Relaxed structures: Th2Co17

One point defect at a time was put into Th2Co17: Co vacancy (site 3 of 4); Co vacancy (site 4 of 4); Th vacancy. The perfect cell has 38 atoms. Its lattice was held, and the atoms relaxed.

Th2Co17 (R-3m), spin-polarized, relaxed in r2SCAN:
{"group": "R-3m", "cell": {"a": 8.339, "c": 12.187}, "sites": [["Co", "6c", 0, 0, 0.095], ["Co", "9d", 0, 0.5, 0.5], ["Co", "18f", 0, 0.2812, 0], ["Co", "18h", 0.0037, 0.5018, 0.8454], ["Th", "6c", 0, 0, 0.3432]]}

A neutral Co vacancy (site 3 of 4) in Th2Co17 (R-3m), 38-atom cell, spin-polarized, relaxed in r2SCAN:
{"group": "C2/m", "cell": {"a": 14.444, "b": 8.339, "c": 9.444, "beta": 120.65}, "sites": [["Co", "2a", 0, 0, 0], ["Co", "4e", 0.25, 0.25, 0], ["Co", "4f", 0.25, 0.25, 0.5], ["Co", "4i", 0.1731, 0.5, 0.0122], ["Co", "4i", 0.1733, 0, 0.5172], ["Co", "4i", 0.2042, 0, 0.1087], ["Co", "4i", 0.2045, 0.5, 0.6078], ["Co", "8j", 0.0761, 0.2655, 0.4822], ["Co", "8j", 0.0795, 0.2466, 0.9823], ["Co", "8j", 0.0983, 0.3591, 0.7379], ["Co", "8j", 0.1064, 0.1419, 0.25], ["Co", "8j", 0.2468, 0.2259, 0.7469], ["Th", "4i", 0.0808, 0, 0.7389], ["Th", "4i", 0.0834, 0.5, 0.231]]}

A neutral Co vacancy (site 3 of 4) in Th2Co17 (R-3m), 38-atom cell, spin-polarized, relaxed in PBEsol:
{"group": "C2/m", "cell": {"a": 14.278, "b": 8.243, "c": 9.295, "beta": 120.8}, "sites": [["Co", "2d", 0, 0.5, 0.5], ["Co", "4e", 0.25, 0.25, 0], ["Co", "4f", 0.25, 0.25, 0.5], ["Co", "4i", 0.1729, 0.5, 0.0206], ["Co", "4i", 0.1761, 0, 0.521], ["Co", "4i", 0.2014, 0.5, 0.6043], ["Co", "4i", 0.2053, 0, 0.1055], ["Co", "8j", 0.0745, 0.2356, 0.9767], ["Co", "8j", 0.0774, 0.2535, 0.4773], ["Co", "8j", 0.104, 0.1386, 0.2414], ["Co", "8j", 0.1066, 0.3571, 0.7496], ["Co", "8j", 0.2492, 0.2828, 0.2494], ["Th", "4i", 0.0788, 0.5, 0.2351], ["Th", "4i", 0.0798, 0, 0.7346]]}

A neutral Co vacancy (site 4 of 4) in Th2Co17 (R-3m), 38-atom cell, spin-polarized, relaxed in r2SCAN (doubtful: the cells may differ in a second way, such as a distortion that only some of them made, so their differences needn't come from the stated change):
{"group": "C2", "cell": {"a": 14.444, "b": 8.339, "c": 9.444, "beta": 120.65}, "sites": [["Co", "2a", 0, 0.3141, 0], ["Co", "2a", 0, 0.6915, 0], ["Co", "2b", 0, 0.2143, 0.5], ["Co", "4c", 0.0016, 0.2486, 0.7536], ["Co", "4c", 0.0036, 0.7509, 0.7509], ["Co", "4c", 0.0464, 0.9988, 0.1439], ["Co", "4c", 0.048, 0.4972, 0.6432], ["Co", "4c", 0.0765, 0.5013, 0.2393], ["Co", "4c", 0.0806, 0.0014, 0.745], ["Co", "4c", 0.13, 0.6386, 0.4979], ["Co", "4c", 0.1379, 0.1454, 0.0077], ["Co", "4c", 0.138, 0.8592, 0.009], ["Co", "4c", 0.1408, 0.3588, 0.4977], ["Co", "4c", 0.1679, 0.7474, 0.7584], ["Co", "4c", 0.1718, 0.2504, 0.2707], ["Co", "4c", 0.172, 0.2537, 0.7652], ["Co", "4c", 0.1723, 0.7493, 0.2727], ["Co", "4c", 0.2484, 0.0007, 0.2552], ["Th", "4c", 0.1632, 0.9947, 0.5123], ["Th", "4c", 0.1798, 0.5014, 0.0141]]}

A neutral Co vacancy (site 4 of 4) in Th2Co17 (R-3m), 38-atom cell, spin-polarized, relaxed in PBEsol:
{"group": "C2", "cell": {"a": 14.278, "b": 8.243, "c": 9.295, "beta": 120.8}, "sites": [["Co", "2a", 0, 0.2858, 0], ["Co", "2a", 0, 0.7147, 0], ["Co", "2b", 0, 0.2105, 0.5], ["Co", "4c", 0.001, 0.2513, 0.7505], ["Co", "4c", 0.002, 0.7509, 0.7441], ["Co", "4c", 0.0483, 0.4997, 0.6449], ["Co", "4c", 0.0487, 0.9992, 0.1464], ["Co", "4c", 0.0725, 0.5008, 0.2276], ["Co", "4c", 0.079, 0.0024, 0.7405], ["Co", "4c", 0.1391, 0.6411, 0.499], ["Co", "4c", 0.1424, 0.8575, 0.0043], ["Co", "4c", 0.1426, 0.3572, 0.4994], ["Co", "4c", 0.1435, 0.1446, 0.0026], ["Co", "4c", 0.1708, 0.7469, 0.7664], ["Co", "4c", 0.1722, 0.7533, 0.2743], ["Co", "4c", 0.1725, 0.2467, 0.2743], ["Co", "4c", 0.1737, 0.2545, 0.7706], ["Co", "4c", 0.2495, 0.0006, 0.2516], ["Th", "4c", 0.1674, 0.9946, 0.5152], ["Th", "4c", 0.1715, 0.5008, 0.0148]]}

A neutral Th vacancy in Th2Co17 (R-3m), 38-atom cell, spin-polarized, relaxed in r2SCAN:
{"group": "R3m", "cell": {"a": 8.339, "c": 24.373}, "sites": [["Co", "3a", 0, 0, 0.0484], ["Co", "3a", 0, 0, 0.4553], ["Co", "3a", 0, 0, 0.5509], ["Co", "3a", 0, 0, 0.9502], ["Co", "9b", 0.0024, 0.5012, 0.5767], ["Co", "9b", 0.167, 0.3339, 0.5842], ["Co", "9b", 0.1685, 0.3371, 0.4096], ["Co", "9b", 0.1689, 0.3377, 0.0835], ["Co", "9b", 0.1702, 0.3404, 0.7533], ["Co", "9b", 0.1726, 0.3451, 0.2575], ["Co", "18c", 0.0007, 0.2847, 0.5001], ["Co", "18c", 0.0478, 0.3789, 0.6667], ["Th", "3a", 0, 0, 0.171], ["Th", "3a", 0, 0, 0.3291], ["Th", "3a", 0, 0, 0.8274]]}

A neutral Th vacancy in Th2Co17 (R-3m), 38-atom cell, spin-polarized, relaxed in PBEsol:
{"group": "R3m", "cell": {"a": 8.243, "c": 23.952}, "sites": [["Co", "3a", 0, 0, 0.0478], ["Co", "3a", 0, 0, 0.453], ["Co", "3a", 0, 0, 0.5511], ["Co", "3a", 0, 0, 0.9505], ["Co", "9b", 0.0009, 0.5004, 0.0743], ["Co", "9b", 0.0052, 0.5026, 0.5758], ["Co", "9b", 0.1668, 0.3335, 0.5839], ["Co", "9b", 0.1676, 0.3352, 0.0836], ["Co", "9b", 0.1714, 0.3428, 0.757], ["Co", "9b", 0.1715, 0.343, 0.2587], ["Co", "18c", 0.0006, 0.2855, 0.5], ["Co", "18c", 0.046, 0.3775, 0.6669], ["Th", "3a", 0, 0, 0.1718], ["Th", "3a", 0, 0, 0.3284], ["Th", "3a", 0, 0, 0.8239]]}
